Relaxed structures: Sr2TiMnO6

In Sr2TiMnO6, every Sr atom was replaced by Ca or Ba. Each began in the structure of Sr2TiMnO6, and the atoms and the lattice relaxed within its symmetry.

Sr2TiMnO6 (Fm-3m), spin-polarized, not the ground state, relaxed in PBEsol+U (Quantum ESPRESSO):
{"group": "Fm-3m", "cell": {"a": 7.696}, "sites": [["Mn", "4a", 0, 0, 0], ["O", "24e", 0, 0, 0.2467], ["Sr", "8c", 0.25, 0.25, 0.25], ["Ti", "4b", 0, 0, 0.5]]}

Ba2TiMnO6 (Fm-3m), spin-polarized, not the ground state, relaxed in PBEsol (VASP):
{"group": "Fm-3m", "cell": {"a": 7.836}, "sites": [["Ba", "8c", 0.25, 0.25, 0.25], ["Mn", "4a", 0, 0, 0], ["O", "24e", 0, 0, 0.2465], ["Ti", "4b", 0, 0, 0.5]]}

Ba2TiMnO6 (Fm-3m), spin-polarized, not the ground state, relaxed in PBEsol+U (Quantum ESPRESSO):
{"group": "Fm-3m", "cell": {"a": 7.896}, "sites": [["Ba", "8c", 0.25, 0.25, 0.25], ["Mn", "4a", 0, 0, 0], ["O", "24e", 0, 0, 0.2475], ["Ti", "4b", 0, 0, 0.5]]}
